Relaxed structures: BaMgAsH

In BaMgAsH, a fraction x of the As atoms was replaced by P. Every composition used one cell of 24 atoms with 6 of these sites, and the atoms and the lattice relaxed.

BaMgAsH (P3m1), relaxed in HSE06 (VASP):
{"group": "P3m1", "cell": {"a": 4.5, "c": 5.083}, "sites": [["As", "1c", "2/3", "1/3", 0.5443], ["Ba", "1a", 0, 0, 0.9997], ["H", "1b", "1/3", "2/3", 0.0838], ["Mg", "1b", "1/3", "2/3", 0.4633]]}

BaMgAsH (P3m1), relaxed in PBEsol (VASP):
{"group": "P3m1", "cell": {"a": 4.502, "c": 4.872}, "sites": [["As", "1c", "2/3", "1/3", 0.5416], ["Ba", "1a", 0, 0, 0.0067], ["H", "1b", "1/3", "2/3", 0.0691], ["Mg", "1b", "1/3", "2/3", 0.4738]]}

BaMgAsH (P3m1), relaxed in mBEEF (VASP):
{"group": "P3m1", "cell": {"a": 4.495, "c": 5.229}, "sites": [["As", "1c", "2/3", "1/3", 0.5462], ["Ba", "1a", 0, 0, 0.9932], ["H", "1b", "1/3", "2/3", 0.0929], ["Mg", "1b", "1/3", "2/3", 0.4587]]}

Ba6Mg6As5PH6 (P31m), relaxed in PBEsol (VASP):
{"group": "P31m", "cell": {"a": 7.765, "c": 9.743}, "sites": [["As", "1a", 0, 0, 0.7709], ["As", "2b", "1/3", "2/3", 0.2699], ["As", "2b", "1/3", "2/3", 0.7708], ["Ba", "3c", 0, 0.3327, 0.5016], ["Ba", "3c", 0, 0.3348, 0.0042], ["H", "3c", 0, 0.6665, 0.5332], ["H", "3c", 0, 0.6688, 0.0367], ["Mg", "3c", 0, 0.6669, 0.7355], ["Mg", "3c", 0, 0.6734, 0.2383], ["P", "1a", 0, 0, 0.2722]]}

Ba6Mg6As5PH6 (P31m), relaxed in r2SCAN (VASP):
{"group": "P31m", "cell": {"a": 7.768, "c": 10.225}, "sites": [["As", "1a", 0, 0, 0.2281], ["As", "2b", "1/3", "2/3", 0.2283], ["As", "2b", "1/3", "2/3", 0.7294], ["Ba", "3c", 0, 0.6646, 0.9999], ["Ba", "3c", 0, 0.6673, 0.502], ["H", "3c", 0, 0.3302, 0.9551], ["H", "3c", 0, 0.3336, 0.4577], ["Mg", "3c", 0, 0.3263, 0.7677], ["Mg", "3c", 0, 0.333, 0.2699], ["P", "1a", 0, 0, 0.726]]}

Ba6Mg6As5PH6 (P31m), relaxed in mBEEF (VASP):
{"group": "P31m", "cell": {"a": 7.756, "c": 10.446}, "sites": [["As", "1a", 0, 0, 0.227], ["As", "2b", "1/3", "2/3", 0.2269], ["As", "2b", "1/3", "2/3", 0.7282], ["Ba", "3c", 0, 0.6639, 0.0028], ["Ba", "3c", 0, 0.6674, 0.5051], ["H", "3c", 0, 0.329, 0.9515], ["H", "3c", 0, 0.3337, 0.4552], ["Mg", "3c", 0, 0.3254, 0.7687], ["Mg", "3c", 0, 0.333, 0.2719], ["P", "1a", 0, 0, 0.7236]]}

Ba2Mg2AsPH2 (P31m), relaxed in PBEsol (VASP):
{"group": "P31m", "cell": {"a": 7.715, "c": 9.681}, "sites": [["As", "1a", 0, 0, 0.7314], ["As", "2b", "1/3", "2/3", 0.2309], ["Ba", "3c", 0, 0.6646, 0.4982], ["Ba", "3c", 0, 0.6686, 0.9955], ["H", "3c", 0, 0.3311, 0.4676], ["H", "3c", 0, 0.3354, 0.9641], ["Mg", "3c", 0, 0.3268, 0.2629], ["Mg", "3c", 0, 0.3396, 0.7602], ["P", "1a", 0, 0, 0.2287], ["P", "2b", "1/3", "2/3", 0.7296]]}

Ba2Mg2AsPH2 (P31m), relaxed in r2SCAN (VASP):
{"group": "P31m", "cell": {"a": 7.713, "c": 10.197}, "sites": [["As", "1a", 0, 0, 0.2695], ["As", "2b", "1/3", "2/3", 0.7703], ["Ba", "3c", 0, 0.3307, 0.9997], ["Ba", "3c", 0, 0.3361, 0.4975], ["H", "3c", 0, 0.6635, 0.045], ["H", "3c", 0, 0.6701, 0.5424], ["Mg", "3c", 0, 0.6601, 0.233], ["Mg", "3c", 0, 0.6735, 0.7307], ["P", "1a", 0, 0, 0.7737], ["P", "2b", "1/3", "2/3", 0.2724]]}

Ba2Mg2AsPH2 (P31m), relaxed in mBEEF (VASP):
{"group": "P31m", "cell": {"a": 7.698, "c": 10.414}, "sites": [["As", "1a", 0, 0, 0.7299], ["As", "2b", "1/3", "2/3", 0.2289], ["Ba", "3c", 0, 0.6632, 0.5057], ["Ba", "3c", 0, 0.67, 0.0033], ["H", "3c", 0, 0.3287, 0.4549], ["H", "3c", 0, 0.3377, 0.9516], ["Mg", "3c", 0, 0.3258, 0.2709], ["Mg", "3c", 0, 0.3405, 0.7681], ["P", "1a", 0, 0, 0.2241], ["P", "2b", "1/3", "2/3", 0.7256]]}

Ba6Mg6AsP5H6 (P31m), relaxed in PBEsol (VASP):
{"group": "P31m", "cell": {"a": 7.659, "c": 9.639}, "sites": [["As", "1a", 0, 0, 0.2321], ["Ba", "3c", 0, 0.3321, 0.4984], ["Ba", "3c", 0, 0.3338, 0.9957], ["H", "3c", 0, 0.6648, 0.4676], ["H", "3c", 0, 0.6668, 0.9642], ["Mg", "3c", 0, 0.6601, 0.2618], ["Mg", "3c", 0, 0.6664, 0.7593], ["P", "1a", 0, 0, 0.731], ["P", "2b", "1/3", "2/3", 0.2304], ["P", "2b", "1/3", "2/3", 0.7308]]}

Ba6Mg6AsP5H6 (P31m), relaxed in r2SCAN (VASP):
{"group": "P31m", "cell": {"a": 7.662, "c": 10.141}, "sites": [["As", "1a", 0, 0, 0.7688], ["Ba", "3c", 0, 0.3315, 0.4974], ["Ba", "3c", 0, 0.334, 0.9998], ["H", "3c", 0, 0.6639, 0.542], ["H", "3c", 0, 0.667, 0.0446], ["Mg", "3c", 0, 0.6598, 0.7319], ["Mg", "3c", 0, 0.6664, 0.234], ["P", "1a", 0, 0, 0.2708], ["P", "2b", "1/3", "2/3", 0.2706], ["P", "2b", "1/3", "2/3", 0.7716]]}

Ba6Mg6AsP5H6 (P31m), relaxed in mBEEF (VASP):
{"group": "P31m", "cell": {"a": 7.642, "c": 10.358}, "sites": [["As", "1a", 0, 0, 0.7696], ["Ba", "3c", 0, 0.3309, 0.4941], ["Ba", "3c", 0, 0.3341, 0.9966], ["H", "3c", 0, 0.6629, 0.545], ["H", "3c", 0, 0.6671, 0.048], ["Mg", "3c", 0, 0.6591, 0.7302], ["Mg", "3c", 0, 0.6663, 0.2326], ["P", "1a", 0, 0, 0.2725], ["P", "2b", "1/3", "2/3", 0.2722], ["P", "2b", "1/3", "2/3", 0.7735]]}

BaMgPH (P3m1), relaxed in HSE06 (VASP):
{"group": "P3m1", "cell": {"a": 4.406, "c": 5.016}, "sites": [["Ba", "1a", 0, 0, 0.0017], ["H", "1b", "1/3", "2/3", 0.9172], ["Mg", "1b", "1/3", "2/3", 0.5311], ["P", "1c", "2/3", "1/3", 0.4589]]}

BaMgPH (P3m1), relaxed in PBEsol (VASP):
{"group": "P3m1", "cell": {"a": 4.411, "c": 4.787}, "sites": [["Ba", "1a", 0, 0, 0.0073], ["H", "1b", "1/3", "2/3", 0.0653], ["Mg", "1b", "1/3", "2/3", 0.4821], ["P", "1c", "2/3", "1/3", 0.5363]]}

BaMgPH (P3m1), relaxed in mBEEF (VASP):
{"group": "P3m1", "cell": {"a": 4.397, "c": 5.164}, "sites": [["Ba", "1a", 0, 0, 0.0089], ["H", "1b", "1/3", "2/3", 0.9074], ["Mg", "1b", "1/3", "2/3", 0.536], ["P", "1c", "2/3", "1/3", 0.4566]]}
